Relaxed structures: KO3Br

A uniaxial stress strained KO3Br along [1-100]. Positive strain is tensile. The atoms and the rest of the lattice relaxed, so that the only stress is the imposed one.

KO3Br (R3m), relaxed in r2SCAN+D3(BJ) (our DFT code):
{"group": "R3m", "cell": {"a": 5.919, "c": 8.112}, "sites": [["Br", "3a", 0, 0, 0.4941], ["K", "3a", 0, 0, 0.9814], ["O", "9b", 0.1858, 0.3716, 0.2465]]}

KO3Br (R3m), +0.8% uniaxial strain along [1-100], relaxed in PBE (VASP) (doubtful):
{"group": "Cm", "cell": {"a": 6.818, "b": 6.037, "c": 4.576, "beta": 98.62}, "sites": [["Br", "2a", 0.4954, 0, 0.504], ["K", "2a", 0.4986, 0.5, 0.0029], ["O", "2a", 0.4274, 0, 0.1328], ["O", "4b", 0.1468, 0.2781, 0.5726]]}

KO3Br (R3m), +1.6% uniaxial strain along [1-100], relaxed in PBE (VASP) (doubtful):
{"group": "Cm", "cell": {"a": 6.818, "b": 6.025, "c": 4.592, "beta": 98.04}, "sites": [["Br", "2a", 0.4951, 0, 0.5038], ["K", "2a", 0.4994, 0.5, 0.0044], ["O", "2a", 0.4287, 0, 0.1345], ["O", "4b", 0.1459, 0.2776, 0.5712]]}

KO3Br (R3m), +2.4% uniaxial strain along [1-100], relaxed in PBE (VASP) (doubtful):
{"group": "Cm", "cell": {"a": 6.823, "b": 6.014, "c": 4.607, "beta": 97.47}, "sites": [["Br", "2a", 0.4947, 0, 0.5035], ["K", "2a", 0.0005, 0, 0.0061], ["O", "2a", 0.4299, 0, 0.136], ["O", "4b", 0.145, 0.2772, 0.5697]]}

KO3Br (R3m), +2.4% uniaxial strain along [1-100], relaxed in r2SCAN+D3(BJ) (our DFT code):
{"group": "Cm", "cell": {"a": 6.389, "b": 5.905, "c": 4.397, "beta": 94.05}, "sites": [["Br", "2a", 0.4934, 0, 0.5059], ["K", "2a", 0.4805, 0.5, 0.0212], ["O", "2a", 0.4372, 0, 0.1302], ["O", "4b", 0.1519, 0.2781, 0.5638]]}

KO3Br (R3m), +2.4% uniaxial strain along [1-100], other dimensions held, relaxed in PBE (VASP) (doubtful):
{"group": "Cm", "cell": {"a": 6.864, "b": 6.049, "c": 4.623, "beta": 97.93}, "sites": [["Br", "2a", 0.4949, 0, 0.5035], ["K", "2a", 0.0023, 0, 0.0035], ["O", "2a", 0.429, 0, 0.1368], ["O", "4b", 0.1444, 0.2783, 0.5706]]}
